Relaxed structures: TaWN2

In TaWN2, a fraction x of the N atoms was replaced by C. Every composition used one cell of 8 atoms with 4 of these sites, and the atoms and the lattice relaxed.

TaWN2 (Pmm2), relaxed in WC (SIESTA):
{"group": "Pmm2", "cell": {"a": 2.871, "b": 2.9, "c": 5.016}, "sites": [["N", "1a", 0, 0, 0.3333], ["N", "1b", 0, 0.5, 0.8346], ["Ta", "1d", 0.5, 0.5, 0.5007], ["W", "1c", 0.5, 0, 0.9981]]}

Ta2W2CN3 (Fmm2), relaxed in PBEsol (VASP):
{"group": "Fmm2", "cell": {"a": 5.685, "b": 5.82, "c": 10.078}, "sites": [["C", "4a", 0, 0, 0.3321], ["N", "4a", 0, 0, 0.832], ["N", "8c", 0, 0.2477, 0.5844], ["Ta", "8d", 0.2493, 0, 0.5], ["W", "8b", 0.25, 0.25, 0.2501]]}

Ta2W2CN3 (Fmm2), relaxed in WC (SIESTA):
{"group": "Fmm2", "cell": {"a": 5.696, "b": 5.836, "c": 10.107}, "sites": [["C", "4a", 0, 0, 0.3324], ["N", "4a", 0, 0, 0.8324], ["N", "8c", 0, 0.2478, 0.584], ["Ta", "8d", 0.2492, 0, 0.5], ["W", "8b", 0.25, 0.25, 0.2502]]}

TaWCN (Cm), relaxed in PBEsol (VASP):
{"group": "Cm", "cell": {"a": 5.843, "b": 5.694, "c": 5.839, "beta": 119.93}, "sites": [["C", "2a", 0.1652, 0, 0.3256], ["C", "2a", 0.1709, 0.5, 0.8373], ["N", "2a", 0.1632, 0.5, 0.3306], ["N", "2a", 0.1669, 0, 0.8379], ["Ta", "4b", 0.4997, 0.2492, 0.4995], ["W", "4b", 0.0005, 0.2492, 0.0014]]}

TaWCN (Cm), relaxed in WC (SIESTA):
{"group": "Cm", "cell": {"a": 5.858, "b": 5.704, "c": 5.854, "beta": 119.93}, "sites": [["C", "2a", 0.1655, 0, 0.3264], ["C", "2a", 0.1705, 0.5, 0.8368], ["N", "2a", 0.1637, 0.5, 0.3314], ["N", "2a", 0.1667, 0, 0.8371], ["Ta", "4b", 0.4997, 0.2491, 0.4995], ["W", "4b", 0.0005, 0.2492, 0.0013]]}

Ta2W2C3N (Fmm2), relaxed in PBEsol (VASP):
{"group": "Fmm2", "cell": {"a": 5.691, "b": 5.879, "c": 10.178}, "sites": [["C", "4a", 0, 0, 0.8374], ["C", "8c", 0, 0.2476, 0.0808], ["N", "4a", 0, 0, 0.3339], ["Ta", "8b", 0.25, 0.25, 0.2503], ["W", "8d", 0.2489, 0, 0.9999]]}

Ta2W2C3N (Fmm2), relaxed in WC (SIESTA):
{"group": "Fmm2", "cell": {"a": 5.7, "b": 5.894, "c": 10.205}, "sites": [["C", "4a", 0, 0, 0.8371], ["C", "8c", 0, 0.2478, 0.0811], ["N", "4a", 0, 0, 0.3336], ["Ta", "8b", 0.25, 0.25, 0.2503], ["W", "8d", 0.2489, 0, 0]]}

TaWC2 (Pmm2), relaxed in WC (SIESTA):
{"group": "Pmm2", "cell": {"a": 2.851, "b": 2.967, "c": 5.142}, "sites": [["C", "1a", 0, 0, 0.3253], ["C", "1b", 0, 0.5, 0.8406], ["Ta", "1d", 0.5, 0.5, 0.499], ["W", "1c", 0.5, 0, 0.0018]]}
